Orthorhombic Fe2Pt3Al from first principles

The starting structure is a calculated one from the Alexandria database (agm005707763).

How was it computed?
VASP relaxed the cell in PBEsol, with PBE PAW potentials (Al, Fe, Pt), a 450 eV cutoff, Gaussian smearing of 0.1 eV. That geometry also served for r2SCAN (VASP). A copy was also relaxed with the machine-learned potential PET-OMat-S.

Computing times, on virtual CPUs of a shared Intel Xeon server
Method | k-points | One run
PBEsol (VASP) | 8×8×4 | not given
r2SCAN (VASP) | 8×8×4 | not given
PET-OMat-S | n/a | under 1 s on 1 CPU
PBEsol+DMFT (w2dynamics) | 10×10×6 | 14 min on 16 CPUs
One run is the wall time to compute the 12-atom cell from scratch, at fixed geometry with those k-points, plus any analysis of its bands, orbitals and charges, which differs between methods. DMFT's k-points and times are for primitive cells, which can have fewer atoms, and one run covers its bands and all the iterations of its loop.

The density of states is a broadened average over interpolated bands, and can be 20% or more from the value at the Fermi level itself. The spins were started parallel, and another order may lie lower.

What does the calculation predict?
Property | PBEsol | PET-OMat-S | r2SCAN
Formation energy (eV/atom) | −0.473 | −0.487 | n/a
Spin moment per atom (μB) | 1.06 | n/a | 1.14
Volume per atom (Å³) | 13.65 | 14.14 | n/a
Bulk modulus (GPa) | n/a | 149 | n/a
Density of states within 0.4 eV of E_F (states/eV per atom) | 0.71 | n/a | 0.52

It has no band gap in PBEsol, and the states at the Fermi level are mainly Fe d and Pt d. Dynamical mean-field theory (PBEsol+DMFT in w2dynamics; U = 6.6 eV and J = 0.82 eV on Fe d) describes the paramagnet at 600 K. Such results depend on U and J. The paramagnet is a bad metal, in which d electrons of Fe scatter too strongly to form quasiparticles, so it has no mass enhancement. It has unscreened d moments of up to 2.7 μB.

What is known of its stability?
At 0 K, PET-OMat-S finds no imaginary vibration in a supercell of 48 atoms.

Where are the atoms?
Orthorhombic, Cmmm (No. 65), with a = 3.879 Å, b = 11.655 Å, c = 7.248 Å
Al 4j (0, 0.3415, 1/2)
Fe 2a (0, 0, 0), 2d (0, 0, 1/2), 4i (0, 0.3316, 0)
Pt 4l (0, 1/2, 0.244), 8n (0, 0.1664, 0.255)